Relaxed structures: Na2Cu2TeO6

In Na2Cu2TeO6, one Te atom in 4 was replaced by V or Ta. All runs used one cell of 44 atoms, in which the atoms and the lattice relaxed.

Na2Cu2TeO6 (C2/m), spin-polarized, relaxed in PBEsol:
{"group": "C2/m", "cell": {"a": 5.8, "b": 8.648, "c": 5.986, "beta": 114.63}, "sites": [["Cu", "4h", 0, 0.3351, 0.5], ["Na", "4g", 0, 0.1856, 0], ["O", "4i", 0.2467, 0, 0.3425], ["O", "8j", 0.1867, 0.1654, 0.7161], ["Te", "2c", 0, 0, 0.5]]}

V substituting for Te in Na2Cu2TeO6 (C2/m), 1 in 4, spin-polarized, relaxed in PBEsol:
44
Lattice="0 8.5526 0 5.3778 -4.2763 -5.4277 -6.1479 -4.2763 -5.4407" pbc="T T T"
Na -0.798 -7.036 -10.813
O 0.272 -5.685 -9.338
O 0.275 -2.857 -9.324
O -0.231 -0.017 -9.011
Cu -2.018 -5.714 -8.153
Te 0.838 -4.288 -8.161
Cu -2.018 -2.772 -8.153
Cu 0.862 -1.392 -8.19
V -2.018 -0.118 -8.153
Cu 0.723 1.368 -8.082
O -1.021 -4.283 -7.303
O -3.806 -0.017 -7.295
O 1.932 -0.015 -7.277
O -1.413 1.449 -7.13
O -4.312 -2.857 -6.982
O 1.355 -2.863 -6.978
O 1.353 2.848 -6.971
O -4.309 2.868 -6.967
O -1.51 -1.293 -6.936
Na -3.239 1.517 -5.492
Na -6.111 2.709 -5.454
Na -0.399 -2.668 -5.423
Na -3.304 -1.567 -5.424
Na 2.512 -1.587 -5.444
Na 2.511 1.608 -5.442
Na -0.401 2.689 -5.421
O -2.164 -2.857 -3.904
O 0.759 -1.429 -3.894
O 0.757 1.413 -3.887
O -2.188 2.845 -3.894
O 3.621 2.983 -3.929
O 3.525 -2.828 -3.735
O -2.72 -0.005 -3.585
O 3.132 -0.007 -3.562
O 0.18 4.261 -3.588
Cu 1.389 5.644 -2.783
Cu -1.633 -1.411 -2.719
Te 1.274 -0.012 -2.704
Cu -1.633 1.399 -2.719
Cu 1.249 2.885 -2.676
Te -1.633 4.278 -2.719
O -0.546 -0.005 -1.853
O -1.078 2.845 -1.543
O -1.102 5.696 -1.534

Ta substituting for Te in Na2Cu2TeO6 (C2/m), 1 in 4, spin-polarized, relaxed in PBEsol:
44
Lattice="0 8.6112 0 5.407 -4.3056 -5.4563 -6.1811 -4.3056 -5.4692" pbc="T T T"
Na -0.785 -1.578 -10.902
O 0.31 -5.723 -9.375
O 0.306 -2.881 -9.379
O -0.174 0.004 -9.082
Cu -2.029 -5.782 -8.196
Te 0.862 -4.296 -8.207
Cu -2.029 -2.896 -8.196
Cu 0.834 -1.399 -8.188
Ta -2.029 0.06 -8.196
Cu 0.87 1.413 -8.222
O -1.014 -4.292 -7.355
O -3.885 0.004 -7.309
O 1.946 0.012 -7.327
O -1.455 -1.537 -7.083
O -4.365 -2.881 -7.013
O 1.387 -2.876 -7.022
O -4.368 2.888 -7.016
O 1.362 2.888 -7.018
O -1.499 1.42 -6.937
Na -6.165 -2.702 -5.476
Na -3.273 -1.578 -5.489
Na 2.517 -1.598 -5.482
Na -3.3 1.604 -5.459
Na 2.499 1.589 -5.476
Na -0.376 -2.717 -5.446
Na -0.394 2.708 -5.44
O 3.622 -2.886 -3.985
O -2.184 -2.866 -3.91
O 0.761 -1.418 -3.905
O 0.736 1.43 -3.901
O -2.181 2.885 -3.91
O 3.578 2.768 -3.839
O -2.722 0.004 -3.593
O 3.136 0.013 -3.567
O 0.177 4.318 -3.595
Cu -1.642 -1.412 -2.733
Te 1.261 0.01 -2.716
Cu -1.642 1.427 -2.733
Cu 1.289 2.907 -2.734
Te -1.642 4.312 -2.733
Cu 1.253 5.719 -2.7
O -0.562 0.004 -1.873
O -1.103 2.885 -1.556
O -1.1 5.745 -1.556
